Relaxed structures: WMo3S8

One point defect at a time was put into WMo3S8: Mo vacancy (site 2 of 2); S interstitial. The perfect cell has 24 atoms. Its lattice was held, and the atoms relaxed.

A neutral Mo vacancy (site 2 of 2) in WMo3S8 (Imm2), 24-atom cell, spin-polarized, relaxed in PBE+D3(BJ) (VASP):
23
Lattice="-6.2995 0 0 -3.1498 0 5.456 1.5749 12.0821 2.728" pbc="T T T"
W -4.683 0 0.875
W -1.616 0 0.875
S -6.299 1.538 1.82
S -3.15 1.551 1.818
Mo -3.15 6.041 1.817
Mo 0 6.043 1.817
S -6.3 4.475 3.635
S -3.149 4.477 3.636
S -6.299 7.607 3.636
S -3.15 7.607 3.636
Mo -6.299 0 3.69
Mo -4.725 6.039 4.545
Mo -1.575 6.041 4.545
S -4.725 10.544 4.548
S -1.575 10.531 4.546
S -7.87 1.557 4.553
S -4.729 1.557 4.553
S -7.875 4.475 6.364
S -4.724 4.475 6.364
S -7.874 7.606 6.364
S -4.725 7.607 6.363
S -6.295 10.525 7.281
S -3.154 10.525 7.281

A neutral S interstitial in WMo3S8 (Imm2), 24-atom cell, relaxed in PBE+D3(BJ) (VASP):
25
Lattice="-6.2995 0 0 -3.1498 0 5.456 1.5749 12.0821 2.728" pbc="T T T"
S -6.276 1.828 0.932
S -3.173 1.834 0.933
S -4.742 4.23 1.815
S -1.557 4.222 1.814
S -4.709 7.353 1.789
S -1.59 7.352 1.788
Mo -6.319 0.285 2.747
Mo -3.131 0.285 2.746
Mo -3.149 5.75 2.679
Mo -6.3 5.806 2.71
S -7.876 1.815 3.673
S -4.723 1.83 3.654
S -4.749 10.783 3.657
S -1.55 10.783 3.658
S -6.3 4.221 4.508
S -3.15 4.224 4.531
S -3.15 7.176 4.524
S -6.299 7.357 4.544
S -3.15 9.014 5.359
W -7.874 0.245 5.474
W -4.725 0.319 5.504
Mo -7.844 5.746 5.455
Mo -4.755 5.743 5.455
S -6.3 10.757 6.379
S -3.15 10.921 6.425
